Relaxed structures: Zn7Al

One point defect at a time was put into Zn7Al: Al vacancy; Zn vacancy (next to 4 Al and 8 Zn). The perfect cell has 32 atoms. Its lattice was held, and the atoms relaxed.

Zn7Al (C2/m), relaxed in r2SCAN (our DFT code):
{"group": "C2/m", "cell": {"a": 5.486, "b": 5.486, "c": 8.224, "beta": 109.48}, "sites": [["Al", "2b", 0, 0.5, 0], ["Zn", "2a", 0, 0, 0], ["Zn", "4i", 0.2495, 0.5, 0.4991], ["Zn", "8j", 0.1235, 0.25, 0.7475]]}

Zn7Al (C2/m), relaxed in PBEsol (our DFT code):
{"group": "C2/m", "cell": {"a": 5.469, "b": 5.469, "c": 8.196, "beta": 109.49}, "sites": [["Al", "2b", 0, 0.5, 0], ["Zn", "2a", 0, 0, 0], ["Zn", "4i", 0.2493, 0.5, 0.4988], ["Zn", "8j", 0.1231, 0.25, 0.7467]]}

Zn7Al (C2/m), relaxed in r2SCAN+D3(BJ) (our DFT code):
{"group": "C2/m", "cell": {"a": 5.44, "b": 5.44, "c": 8.158, "beta": 109.48}, "sites": [["Al", "2b", 0, 0.5, 0], ["Zn", "2a", 0, 0, 0], ["Zn", "4i", 0.2494, 0.5, 0.4991], ["Zn", "8j", 0.1235, 0.2499, 0.7474]]}

Zn7Al (C2/m), relaxed in BLYP (SIESTA):
{"group": "C2/m", "cell": {"a": 5.563, "b": 5.563, "c": 8.334, "beta": 109.49}, "sites": [["Al", "2b", 0, 0.5, 0], ["Zn", "2a", 0, 0, 0], ["Zn", "4i", 0.2484, 0.5, 0.4963], ["Zn", "8j", 0.1232, 0.2501, 0.7456]]}

A neutral Al vacancy in Zn7Al (C2/m), 32-atom cell, relaxed in r2SCAN (our DFT code):
{"group": "C2/m", "cell": {"a": 10.971, "b": 10.971, "c": 8.224, "beta": 109.48}, "sites": [["Al", "2b", 0, 0.5, 0], ["Al", "4e", 0.25, 0.25, 0], ["Zn", "4g", 0, 0.2454, 0], ["Zn", "4i", 0.123, 0, 0.4912], ["Zn", "4i", 0.1254, 0.5, 0.5018], ["Zn", "4i", 0.2452, 0, 0.9981], ["Zn", "8j", 0.0612, 0.1225, 0.7515], ["Zn", "8j", 0.0614, 0.3752, 0.7483], ["Zn", "8j", 0.1257, 0.2508, 0.5033], ["Zn", "8j", 0.1834, 0.1226, 0.2441], ["Zn", "8j", 0.1892, 0.3757, 0.2557]]}

A neutral Al vacancy in Zn7Al (C2/m), 32-atom cell, relaxed in PBEsol (our DFT code):
{"group": "C2/m", "cell": {"a": 10.939, "b": 10.939, "c": 8.196, "beta": 109.49}, "sites": [["Al", "2b", 0, 0.5, 0], ["Al", "4e", 0.25, 0.25, 0], ["Zn", "4g", 0, 0.2439, 0], ["Zn", "4i", 0.1233, 0, 0.4934], ["Zn", "4i", 0.1254, 0.5, 0.5013], ["Zn", "4i", 0.2441, 0, 0.9982], ["Zn", "8j", 0.0604, 0.1222, 0.7512], ["Zn", "8j", 0.0614, 0.3751, 0.7475], ["Zn", "8j", 0.1258, 0.2506, 0.5037], ["Zn", "8j", 0.1835, 0.1221, 0.2451], ["Zn", "8j", 0.1891, 0.3754, 0.2558]]}

A neutral Al vacancy in Zn7Al (C2/m), 32-atom cell, relaxed in r2SCAN+D3(BJ) (our DFT code):
{"group": "C2/m", "cell": {"a": 10.88, "b": 10.88, "c": 8.158, "beta": 109.48}, "sites": [["Al", "2b", 0, 0.5, 0], ["Al", "4e", 0.25, 0.25, 0], ["Zn", "4g", 0, 0.2448, 0], ["Zn", "4i", 0.1231, 0, 0.4922], ["Zn", "4i", 0.1255, 0.5, 0.5016], ["Zn", "4i", 0.2447, 0, 0.9984], ["Zn", "8j", 0.061, 0.1224, 0.7517], ["Zn", "8j", 0.0615, 0.3751, 0.7483], ["Zn", "8j", 0.1258, 0.2506, 0.5035], ["Zn", "8j", 0.1833, 0.1224, 0.2443], ["Zn", "8j", 0.1891, 0.3756, 0.2553]]}

A neutral Al vacancy in Zn7Al (C2/m), 32-atom cell, relaxed in BLYP (SIESTA):
{"group": "C2/m", "cell": {"a": 11.125, "b": 11.125, "c": 8.334, "beta": 109.49}, "sites": [["Al", "2b", 0, 0.5, 0], ["Al", "4e", 0.25, 0.25, 0], ["Zn", "4g", 0, 0.243, 0], ["Zn", "4i", 0.1238, 0, 0.4952], ["Zn", "4i", 0.1249, 0.5, 0.4987], ["Zn", "4i", 0.2445, 0, 0.0004], ["Zn", "8j", 0.0597, 0.122, 0.7477], ["Zn", "8j", 0.0599, 0.3752, 0.7447], ["Zn", "8j", 0.1267, 0.2508, 0.506], ["Zn", "8j", 0.1841, 0.122, 0.2484], ["Zn", "8j", 0.189, 0.3756, 0.2564]]}

A neutral Zn vacancy (next to 4 Al and 8 Zn) in Zn7Al (C2/m), 32-atom cell, relaxed in r2SCAN (our DFT code):
{"group": "C2/m", "cell": {"a": 10.971, "b": 10.971, "c": 8.224, "beta": 109.48}, "sites": [["Al", "4g", 0, 0.2454, 0], ["Al", "4i", 0.2451, 0, 0.9985], ["Zn", "2b", 0, 0.5, 0], ["Zn", "4e", 0.25, 0.25, 0], ["Zn", "4i", 0.1246, 0, 0.4966], ["Zn", "4i", 0.1251, 0.5, 0.5027], ["Zn", "8j", 0.0598, 0.1227, 0.7491], ["Zn", "8j", 0.0605, 0.3754, 0.7483], ["Zn", "8j", 0.126, 0.2508, 0.5038], ["Zn", "8j", 0.1847, 0.1231, 0.2479], ["Zn", "8j", 0.1883, 0.3757, 0.2549]]}

A neutral Zn vacancy (next to 4 Al and 8 Zn) in Zn7Al (C2/m), 32-atom cell, relaxed in PBEsol (our DFT code):
{"group": "C2/m", "cell": {"a": 10.939, "b": 10.939, "c": 8.196, "beta": 109.49}, "sites": [["Al", "4g", 0, 0.2428, 0], ["Al", "4i", 0.2429, 0, 0.9988], ["Zn", "2b", 0, 0.5, 0], ["Zn", "4e", 0.25, 0.25, 0], ["Zn", "4i", 0.1247, 0.5, 0.5025], ["Zn", "4i", 0.1254, 0, 0.4991], ["Zn", "8j", 0.0591, 0.1225, 0.7474], ["Zn", "8j", 0.0606, 0.3754, 0.7485], ["Zn", "8j", 0.1259, 0.251, 0.5034], ["Zn", "8j", 0.1853, 0.123, 0.2502], ["Zn", "8j", 0.1881, 0.3756, 0.2542]]}

A neutral Zn vacancy (next to 4 Al and 8 Zn) in Zn7Al (C2/m), 32-atom cell, relaxed in r2SCAN+D3(BJ) (our DFT code):
{"group": "C2/m", "cell": {"a": 10.88, "b": 10.88, "c": 8.158, "beta": 109.48}, "sites": [["Al", "4g", 0, 0.2443, 0], ["Al", "4i", 0.2442, 0, 0.9986], ["Zn", "2b", 0, 0.5, 0], ["Zn", "4e", 0.25, 0.25, 0], ["Zn", "4i", 0.1248, 0, 0.4975], ["Zn", "4i", 0.125, 0.5, 0.5025], ["Zn", "8j", 0.0597, 0.1227, 0.7489], ["Zn", "8j", 0.0607, 0.3753, 0.7487], ["Zn", "8j", 0.126, 0.2509, 0.5036], ["Zn", "8j", 0.1848, 0.123, 0.2484], ["Zn", "8j", 0.1882, 0.3755, 0.2542]]}

A neutral Zn vacancy (next to 4 Al and 8 Zn) in Zn7Al (C2/m), 32-atom cell, relaxed in BLYP (SIESTA):
{"group": "C2/m", "cell": {"a": 11.125, "b": 11.125, "c": 8.334, "beta": 109.49}, "sites": [["Al", "4g", 0, 0.2417, 0], ["Al", "4i", 0.242, 0, 0.0001], ["Zn", "2b", 0, 0.5, 0], ["Zn", "4e", 0.25, 0.25, 0], ["Zn", "4i", 0.1257, 0.5, 0.5049], ["Zn", "4i", 0.126, 0, 0.5023], ["Zn", "8j", 0.0578, 0.1219, 0.7469], ["Zn", "8j", 0.0593, 0.3757, 0.7466], ["Zn", "8j", 0.1256, 0.2503, 0.5024], ["Zn", "8j", 0.1858, 0.1239, 0.2518], ["Zn", "8j", 0.1882, 0.3762, 0.2553]]}
